Relaxed structures: ZrPt2S2Se4

Sheets with different numbers of (001) layers were taken from layered ZrPt2S2Se4, stacked as in the bulk. Indices refer to the conventional cell of the ordered crystal (Cm). Each sheet stands free in vacuum, and its atoms and in-plane lattice relaxed.

ZrPt2S2Se4 (Cm), relaxed in rVV10 (our DFT code):
{"group": "Cm", "cell": {"a": 18.736, "b": 3.748, "c": 5.768, "beta": 90.88}, "sites": [["Pt", "2a", 0.0003, 0, 0.0094], ["Pt", "2a", 0.1736, 0.5, 0.0076], ["S", "2a", 0.2155, 0, 0.2621], ["S", "2a", 0.3887, 0.5, 0.2359], ["Se", "2a", 0.0589, 0.5, 0.2498], ["Se", "2a", 0.1133, 0, 0.7798], ["Se", "2a", 0.2773, 0.5, 0.6998], ["Se", "2a", 0.4505, 0, 0.7495], ["Zr", "2a", 0.3218, 0, 0.0061]]}

A sheet of ZrPt2S2Se4 (Cm), 1 layer, unstable to distortion according to a learned potential, relaxed in HSE06+D3 (VASP):
9
Lattice="9.3177 -0.0017 0 -0.7176 3.5874 0 0 0 16.2423" pbc="T T F"
Se 4.563 2.778 6.536
Se 8.126 1.625 6.795
Se 2.065 0.413 7.003
Pt 0.007 0.001 8.266
Zr 5.802 1.16 8.255
Pt 2.729 2.411 8.304
Se 0.657 1.997 9.621
S 6.615 3.189 9.574
S 3.836 0.767 9.727

A sheet of ZrPt2S2Se4 (Cm), 1 layer, unstable to distortion according to a learned potential, relaxed in rVV10 (our DFT code):
9
Lattice="9.4882 -0.0054 0 -0.7321 3.6601 0 0 0 16.2423" pbc="T T F"
Se 4.669 2.837 6.49
Se 8.254 1.651 6.762
Se 2.111 0.422 6.968
Pt 0.007 0.001 8.267
Zr 5.875 1.175 8.26
Pt 2.801 2.464 8.309
S 6.714 3.246 9.567
Se 0.669 2.037 9.672
S 3.925 0.785 9.784

A sheet of ZrPt2S2Se4 (Cm), 1 layer, unstable to distortion according to a learned potential, relaxed in r2SCAN+D3(BJ) (our DFT code):
9
Lattice="9.3444 -0.005 0 -0.7209 3.604 0 0 0 16.2423" pbc="T T F"
Se 4.583 2.791 6.529
Se 8.144 1.629 6.785
Se 2.073 0.415 6.992
Pt 0.009 0.002 8.263
Zr 5.811 1.162 8.258
Pt 2.741 2.422 8.303
Se 0.654 2.005 9.632
S 6.63 3.2 9.574
S 3.849 0.77 9.743

A sheet of ZrPt2S2Se4 (Cm), 2 layers, relaxed in HSE06+D3 (VASP):
18
Lattice="9.3227 -0.002 0 -0.718 3.5899 0 0 0 22.0085" pbc="T T F"
Se 4.581 2.783 6.421
Se 8.149 1.63 6.736
Se 2.066 0.413 6.915
Zr 5.798 1.16 8.145
Pt 0.022 0.004 8.207
Pt 2.748 2.416 8.2
Se 0.691 2.005 9.545
S 6.609 3.189 9.478
S 3.846 0.769 9.619
Se 4.489 2.765 12.413
Se 8.021 1.604 12.643
Se 1.966 0.393 12.856
Zr 5.717 1.144 14.128
Pt 8.511 3.569 14.109
Pt 2.63 2.393 14.152
S 6.529 3.173 15.443
Se 0.554 1.978 15.465
S 3.734 0.747 15.578

A sheet of ZrPt2S2Se4 (Cm), 2 layers, relaxed in rVV10 (our DFT code):
18
Lattice="9.5235 -0.0024 0 -0.7336 3.6678 0 0 0 22.0085" pbc="T T F"
Se 4.695 2.846 6.445
Se 8.298 1.66 6.825
Se 2.093 0.419 6.981
Zr 5.869 1.174 8.214
Pt 0.007 0.001 8.331
Pt 2.821 2.472 8.289
S 6.701 3.248 9.567
Se 0.704 2.048 9.712
S 3.941 0.788 9.75
Se 4.644 2.836 12.302
Se 8.17 1.634 12.493
Se 2.034 0.407 12.722
Pt 8.706 3.649 13.988
Zr 5.822 1.165 14.074
Pt 2.719 2.451 14.064
S 6.679 3.243 15.349
Se 0.569 2.021 15.401
S 3.838 0.768 15.547

A sheet of ZrPt2S2Se4 (Cm), 2 layers, relaxed in r2SCAN+D3(BJ) (our DFT code):
18
Lattice="9.3538 -0.0047 0 -0.7215 3.607 0 0 0 22.0085" pbc="T T F"
Se 4.606 2.797 6.464
Se 8.169 1.634 6.79
Se 2.068 0.414 6.955
Zr 5.807 1.161 8.199
Pt 2.76 2.428 8.245
Pt 0.021 0.004 8.267
S 6.621 3.2 9.54
Se 0.692 2.014 9.614
S 3.855 0.771 9.68
Se 4.517 2.779 12.357
Se 8.04 1.608 12.574
Se 1.979 0.396 12.79
Pt 8.542 3.584 14.046
Zr 5.731 1.146 14.084
Pt 2.645 2.405 14.099
Se 0.551 1.986 15.418
S 6.553 3.186 15.39
S 3.75 0.75 15.542

A sheet of ZrPt2S2Se4 (Cm), 4 layers, relaxed in HSE06+D3 (VASP):
36
Lattice="9.3244 -0.0022 0 -0.7183 3.5909 0 0 0 33.5408" pbc="T T F"
Se 4.594 2.786 6.251
Se 8.161 1.632 6.564
Se 2.078 0.416 6.742
Pt 0.034 0.007 8.034
Zr 5.812 1.163 7.974
Pt 2.76 2.419 8.027
S 6.623 3.192 9.307
S 3.857 0.771 9.445
Se 0.702 2.008 9.37
Se 4.52 2.771 12.219
Se 8.053 1.611 12.503
Se 1.979 0.396 12.684
Zr 5.723 1.145 13.939
Pt 2.661 2.399 13.966
Pt 8.54 3.576 13.968
Se 0.601 1.988 15.306
S 6.535 3.174 15.268
S 3.753 0.751 15.388
Se 4.412 2.75 18.149
Se 7.947 1.59 18.435
Se 1.872 0.374 18.617
Zr 5.616 1.123 19.868
Pt 2.554 2.378 19.898
Pt 8.433 3.554 19.901
Se 0.494 1.966 21.239
S 6.426 3.153 21.198
S 3.647 0.73 21.32
Se 4.299 2.727 24.115
Se 7.832 1.567 24.347
Se 1.776 0.355 24.559
Zr 5.526 1.105 25.83
Pt 8.322 3.532 25.812
Pt 2.44 2.355 25.855
S 6.34 3.135 27.144
Se 0.364 1.94 27.167
S 3.544 0.709 27.28

A sheet of ZrPt2S2Se4 (Cm), 4 layers, relaxed in rVV10 (our DFT code):
36
Lattice="9.5363 -0.002 0 -0.7345 3.6721 0 0 0 33.5408" pbc="T T F"
Se 4.706 2.851 6.443
Se 8.31 1.662 6.812
Se 2.101 0.42 6.967
Zr 5.885 1.177 8.209
Pt 0.013 0.003 8.315
Pt 2.826 2.475 8.276
S 6.721 3.254 9.557
S 3.947 0.79 9.737
Se 0.709 2.051 9.693
Se 4.672 2.844 12.259
Se 8.205 1.641 12.54
Se 2.025 0.405 12.719
Zr 5.823 1.165 14.029
Pt 2.743 2.458 14.036
Pt 8.731 3.656 14.041
Se 0.613 2.032 15.431
S 6.664 3.242 15.354
S 3.851 0.77 15.509
Se 4.567 2.823 18.032
Se 8.11 1.622 18.33
Se 1.92 0.384 18.505
Zr 5.718 1.144 19.802
Pt 2.642 2.438 19.818
Pt 8.628 3.635 19.833
S 6.554 3.22 21.13
Se 0.514 2.012 21.222
S 3.754 0.751 21.288
Se 4.455 2.8 23.843
Se 7.99 1.598 24.038
Se 1.839 0.368 24.261
Pt 8.524 3.615 25.531
Zr 5.638 1.128 25.614
Pt 2.526 2.415 25.601
Se 0.377 1.985 26.941
S 6.494 3.208 26.887
S 3.648 0.73 27.081

A sheet of ZrPt2S2Se4 (Cm), 4 layers, relaxed in r2SCAN+D3(BJ) (our DFT code):
36
Lattice="9.3596 -0.0045 0 -0.7219 3.6089 0 0 0 33.5408" pbc="T T F"
Se 4.625 2.802 6.423
Se 8.186 1.637 6.743
Se 2.084 0.417 6.907
Pt 0.036 0.007 8.218
Zr 5.827 1.166 8.156
Pt 2.775 2.432 8.198
S 6.644 3.206 9.495
S 3.869 0.774 9.633
Se 0.707 2.018 9.564
Se 4.553 2.787 12.272
Se 8.072 1.615 12.55
Se 1.983 0.397 12.725
Zr 5.739 1.148 14.003
Pt 2.673 2.411 14.015
Pt 8.57 3.591 14.023
S 6.555 3.188 15.336
Se 0.599 1.996 15.372
S 3.763 0.753 15.453
Se 4.447 2.766 18.087
Se 7.971 1.594 18.371
Se 1.878 0.376 18.544
Zr 5.633 1.127 19.818
Pt 2.57 2.391 19.832
Pt 8.466 3.57 19.845
Se 0.496 1.976 21.193
S 6.447 3.166 21.15
S 3.66 0.732 21.27
Se 4.326 2.742 23.935
Se 7.852 1.57 24.154
Se 1.785 0.357 24.367
Pt 8.354 3.548 25.624
Zr 5.54 1.108 25.661
Pt 2.452 2.367 25.675
Se 0.358 1.948 26.995
S 6.363 3.149 26.965
S 3.557 0.711 27.117
